Relaxed structures: Zn4SSeTe2

In Zn4SSeTe2, every Zn atom was replaced by Mg, Hg or Pb. Each began in the structure of Zn4SSeTe2, and the atoms and the lattice relaxed within its symmetry.

Zn4SSeTe2 (Cm), relaxed in PBE (CP2K):
{"group": "Cm", "cell": {"a": 13.859, "b": 4.184, "c": 7.247, "beta": 100.06}, "sites": [["S", "2a", 0.3116, 0.5, 0.9371], ["Se", "2a", 0.3122, 0, 0.4378], ["Te", "2a", 0.0628, 0.5, 0.1834], ["Te", "2a", 0.0648, 0, 0.6923], ["Zn", "2a", 0.2599, 0.5, 0.2425], ["Zn", "2a", 0.2606, 0, 0.7644], ["Zn", "2a", 0.4842, 0.5, 0.9956], ["Zn", "2a", 0.4939, 0, 0.4968]]}

Hg4SSeTe2 (Cm), relaxed in PBE (CP2K):
{"group": "Cm", "cell": {"a": 15.085, "b": 4.54, "c": 7.861, "beta": 100.09}, "sites": [["Hg", "2a", 0.0048, 0.5, 0.5036], ["Hg", "2a", 0.016, 0, 0.0021], ["Hg", "2a", 0.2404, 0, 0.7558], ["Hg", "2a", 0.2414, 0.5, 0.2398], ["S", "2a", 0.1893, 0, 0.0641], ["Se", "2a", 0.1872, 0.5, 0.562], ["Te", "2a", 0.4351, 0.5, 0.3062], ["Te", "2a", 0.4358, 0, 0.8164]]}
